Monoclinic Ti3VB4 from first principles

This crystal was derived from VB (Cmcm) by replacing 75% of the V by Ti in an ordered pattern.

VASP relaxed the cell in r2SCAN, with PBE PAW potentials (B, Ti_sv, V_sv), a 520 eV cutoff, Gaussian smearing of 0.1 eV. That geometry also served for RPA@r2SCAN (VASP). A copy was also relaxed with the machine-learned potential MACE-MPA-0.

Computing times, on virtual CPUs of a shared Intel Xeon server
Method | k-points | One run
r2SCAN (VASP) | 9×9×9 | 3.2 min on 4 CPUs
RPA@r2SCAN (VASP) | n/a | 51 min on 16 CPUs
MACE-MPA-0 | n/a | under 1 s on 1 CPU
One run is the wall time to compute the 8-atom cell from scratch, at fixed geometry with those k-points, plus any analysis of its bands, orbitals and charges, which differs between methods. The RPA's time for a cell covers about twenty starts of its program, on the primitive cell and several k-meshes, which count as one run.

The RPA's numerical error is about 5 meV per atom in a crystal with a clear gap and 15 in one without, or at times three times that, so it doesn't resolve smaller differences. The density of states is a broadened average over interpolated bands, and can be 20% or more from the value at the Fermi level itself.

The crystal is monoclinic, Cm (No. 8), with a = 6.432 Å, b = 6.041 Å, c = 4.486 Å, β = 111.0°. Its sites are B 4b (0.405, 0.250, 0.121), 2a (0.345, 0, 0.884), 2a (0.848, 0, 0.888); Ti 4b (0.052, 0.248, 0.706), 2a (0.697, 0, 0.289); V 2a (0.196, 0, 0.284).

Method | Formation energy (eV/atom) | Volume per atom (Å³) | Bulk modulus (GPa) | Density of states within 0.4 eV of E_F (states/eV per atom)
r2SCAN | −0.885 | 10.17 | n/a | 0.45
RPA@r2SCAN | −0.841 | n/a | n/a | n/a
MACE-MPA-0 | −0.867 | 10.15 | 221 | n/a

It has no band gap in r2SCAN, and the states at the Fermi level are mainly Ti d and V d.

At 0 K, MACE-MPA-0 finds no imaginary vibration in a supercell of 64 atoms. Its r2SCAN energy of mixing from VB and TiB in the Cmcm structure is +9 meV/atom. In RPA@r2SCAN (VASP), at the r2SCAN geometry, this crystal's energy of mixing from VB and TiB in the Cmcm structure is −2.6 meV/atom.